Relaxed structures: TiGeO4

Biaxial strain was applied to TiGeO4 in the (001) plane. Positive strain is tensile. Indices refer to the conventional cell of the ordered crystal (I-4m2). The atoms and the rest of the lattice relaxed, so that the only stress is the imposed one.

TiGeO4 (I-4m2), relaxed in LDA (SIESTA):
{"group": "I-4m2", "cell": {"a": 3.683, "c": 9.682}, "sites": [["Ge", "2c", 0, 0.5, 0.25], ["O", "4e", 0, 0, 0.2055], ["O", "4f", 0, 0.5, 0.0528], ["Ti", "2a", 0, 0, 0]]}

TiGeO4 (I-4m2), -2% biaxial strain in the (001) plane, relaxed in r2SCAN (VASP):
{"group": "I-4m2", "cell": {"a": 3.634, "c": 9.859}, "sites": [["Ge", "2c", 0, 0.5, 0.25], ["O", "4e", 0, 0, 0.2066], ["O", "4f", 0, 0.5, 0.0561], ["Ti", "2a", 0, 0, 0]]}

TiGeO4 (I-4m2), -2% biaxial strain in the (001) plane, relaxed in PBEsol (VASP):
{"group": "I-4m2", "cell": {"a": 3.627, "c": 9.926}, "sites": [["Ge", "2c", 0, 0.5, 0.25], ["O", "4e", 0, 0, 0.2046], ["O", "4f", 0, 0.5, 0.0563], ["Ti", "2a", 0, 0, 0]]}

TiGeO4 (I-4m2), -2% biaxial strain in the (001) plane, relaxed in LDA (SIESTA):
{"group": "I-4m2", "cell": {"a": 3.61, "c": 9.937}, "sites": [["Ge", "2c", 0, 0.5, 0.25], ["O", "4e", 0, 0, 0.2027], ["O", "4f", 0, 0.5, 0.0553], ["Ti", "2a", 0, 0, 0]]}

TiGeO4 (I-4m2), -1% biaxial strain in the (001) plane, relaxed in r2SCAN (VASP):
{"group": "I-4m2", "cell": {"a": 3.671, "c": 9.74}, "sites": [["Ge", "2c", 0, 0.5, 0.25], ["O", "4e", 0, 0, 0.2077], ["O", "4f", 0, 0.5, 0.0549], ["Ti", "2a", 0, 0, 0]]}

TiGeO4 (I-4m2), -1% biaxial strain in the (001) plane, relaxed in PBEsol (VASP):
{"group": "I-4m2", "cell": {"a": 3.664, "c": 9.803}, "sites": [["Ge", "2c", 0, 0.5, 0.25], ["O", "4e", 0, 0, 0.2058], ["O", "4f", 0, 0.5, 0.0552], ["Ti", "2a", 0, 0, 0]]}

TiGeO4 (I-4m2), -1% biaxial strain in the (001) plane, relaxed in LDA (SIESTA):
{"group": "I-4m2", "cell": {"a": 3.647, "c": 9.806}, "sites": [["Ge", "2c", 0, 0.5, 0.25], ["O", "4e", 0, 0, 0.2041], ["O", "4f", 0, 0.5, 0.0541], ["Ti", "2a", 0, 0, 0]]}

TiGeO4 (I-4m2), +1% biaxial strain in the (001) plane, relaxed in r2SCAN (VASP):
{"group": "I-4m2", "cell": {"a": 3.745, "c": 9.521}, "sites": [["Ge", "2c", 0, 0.5, 0.25], ["O", "4e", 0, 0, 0.2098], ["O", "4f", 0, 0.5, 0.0527], ["Ti", "2a", 0, 0, 0]]}

TiGeO4 (I-4m2), +1% biaxial strain in the (001) plane, relaxed in PBEsol (VASP):
{"group": "I-4m2", "cell": {"a": 3.738, "c": 9.578}, "sites": [["Ge", "2c", 0, 0.5, 0.25], ["O", "4e", 0, 0, 0.208], ["O", "4f", 0, 0.5, 0.0529], ["Ti", "2a", 0, 0, 0]]}

TiGeO4 (I-4m2), +1% biaxial strain in the (001) plane, relaxed in LDA (SIESTA):
{"group": "I-4m2", "cell": {"a": 3.72, "c": 9.572}, "sites": [["Ge", "2c", 0, 0.5, 0.25], ["O", "4e", 0, 0, 0.2066], ["O", "4f", 0, 0.5, 0.0516], ["Ti", "2a", 0, 0, 0]]}

TiGeO4 (I-4m2), +2% biaxial strain in the (001) plane, relaxed in r2SCAN (VASP):
{"group": "I-4m2", "cell": {"a": 3.783, "c": 9.421}, "sites": [["Ge", "2c", 0, 0.5, 0.25], ["O", "4e", 0, 0, 0.2107], ["O", "4f", 0, 0.5, 0.0516], ["Ti", "2a", 0, 0, 0]]}

TiGeO4 (I-4m2), +2% biaxial strain in the (001) plane, relaxed in PBEsol (VASP):
{"group": "I-4m2", "cell": {"a": 3.775, "c": 9.477}, "sites": [["Ge", "2c", 0, 0.5, 0.25], ["O", "4e", 0, 0, 0.209], ["O", "4f", 0, 0.5, 0.0518], ["Ti", "2a", 0, 0, 0]]}

TiGeO4 (I-4m2), +2% biaxial strain in the (001) plane, relaxed in LDA (SIESTA):
{"group": "I-4m2", "cell": {"a": 3.757, "c": 9.462}, "sites": [["Ge", "2c", 0, 0.5, 0.25], ["O", "4e", 0, 0, 0.2078], ["O", "4f", 0, 0.5, 0.0504], ["Ti", "2a", 0, 0, 0]]}

TiGeO4 (I-4m2), +2% biaxial strain in the (001) plane, other dimensions held, relaxed in r2SCAN (VASP):
{"group": "I-4m2", "cell": {"a": 3.783, "c": 9.629}, "sites": [["Ge", "2c", 0, 0.5, 0.25], ["O", "4e", 0, 0, 0.2082], ["O", "4f", 0, 0.5, 0.0539], ["Ti", "2a", 0, 0, 0]]}

TiGeO4 (I-4m2), +2% biaxial strain in the (001) plane, other dimensions held, relaxed in PBEsol (VASP):
{"group": "I-4m2", "cell": {"a": 3.775, "c": 9.687}, "sites": [["Ge", "2c", 0, 0.5, 0.25], ["O", "4e", 0, 0, 0.2064], ["O", "4f", 0, 0.5, 0.054], ["Ti", "2a", 0, 0, 0]]}

TiGeO4 (I-4m2), +2% biaxial strain in the (001) plane, other dimensions held, relaxed in LDA (SIESTA):
{"group": "I-4m2", "cell": {"a": 3.757, "c": 9.682}, "sites": [["Ge", "2c", 0, 0.5, 0.25], ["O", "4e", 0, 0, 0.2049], ["O", "4f", 0, 0.5, 0.0527], ["Ti", "2a", 0, 0, 0]]}
